Computed properties of DyPdGa (P-6m2)

This crystal was built from ScPdGa (Pnma) by relaxing it anew from a structure of space group P-6m2, then replacing Sc by Dy.

VASP relaxed the cell in PBEsol, with PBE PAW potentials (Ga_d, Pd, Dy), a 500 eV cutoff, Gaussian smearing of 0.1 eV. That geometry also served for PBEsol+SOC (VASP). A copy was also relaxed with the machine-learned potential MACE-MPA-0.

Computing times, on virtual CPUs of a shared Intel Xeon server
Method | k-points | One run
PBEsol (VASP) | 10×10×12 | not given
PBEsol+SOC (VASP) | 10×10×12 | not given
v2-sregTM (VASP) | 10×10×12 | not given
r2SCAN (VASP) | 10×10×12 | not given
MACE-MPA-0 | n/a | under 1 s on 1 CPU
PBEsol+DMFT (w2dynamics) | 18×16×16 | 4.6 min on 8 CPUs
One run is the wall time to compute the 3-atom cell from scratch, at fixed geometry with those k-points, plus any analysis of its bands, orbitals and charges, which differs between methods. DMFT's k-points and times are for primitive cells, which can have fewer atoms, and one run covers its bands and all the iterations of its loop.

A machine-learned potential finds that this structure, once disturbed, distorts and gains at least 23 meV per atom. PBEsol: Without U the 4f levels lie too near the Fermi level. PBEsol+SOC: Without U the 4f levels lie too near the Fermi level; the spins' axis needn't be the easy one; such a functional's orbital moments tend to be too small, by 30 to 50% in metallic Fe and Co and several times over in CoO; the orbital moments and any gap depend on which of an open shell's states the run finds, which needn't be the lowest. The spins were started parallel, and another order may lie lower.

The crystal is hexagonal (P-6m2). Its primitive cell in extended XYZ format, in Å:
3
Lattice="4.4005 0 0 -2.2002 3.8109 0 0 0 3.493" pbc="T T T"
Dy 0 0 0
Ga 2.2 1.27 1.746
Pd 0 2.541 1.746

Property | PBEsol | PBEsol+SOC | MACE-MPA-0
Formation energy (eV/atom) | −0.787 | n/a | −0.868
Spin moment per atom (μB) | 1.59 | 1.56 | n/a
Volume per atom (Å³) | 19.53 | n/a | 20.35
Bulk modulus (GPa) | n/a | n/a | 81

It has no band gap in PBEsol, and the states at the Fermi level are mainly Dy f. Dynamical mean-field theory (PBEsol+DMFT in w2dynamics; U = 5.1 eV and J = 0.7 eV on Pd d; no 4f states) describes the paramagnet at 600 K. Such results depend on U and J. The paramagnet is a Fermi liquid. It has a mass enhancement of 1.0 and no large unscreened d moment.

At 0 K, MACE-MPA-0 finds it unstable, with imaginary vibration in a supercell of 24 atoms (down to 57i cm⁻¹).